Relaxed structures: WTeReO9

In WTeReO9, every O atom was replaced by S or Se. Each began in the structure of WTeReO9, and the atoms and the lattice relaxed within its symmetry.

WTeReO9 (P3m1), unstable to distortion according to a learned potential, relaxed in PBEsol (VASP):
{"group": "P3m1", "cell": {"a": 5.357, "c": 6.56}, "sites": [["O", "3d", 0.1659, 0.3319, 0.3352], ["O", "3d", 0.3326, 0.1663, 0.6659], ["O", "3d", 0.5011, 0.0022, 0.0009], ["Re", "1a", 0, 0, 0.4963], ["Te", "1c", "2/3", "1/3", 0.8322], ["W", "1b", "1/3", "2/3", 0.1656]]}
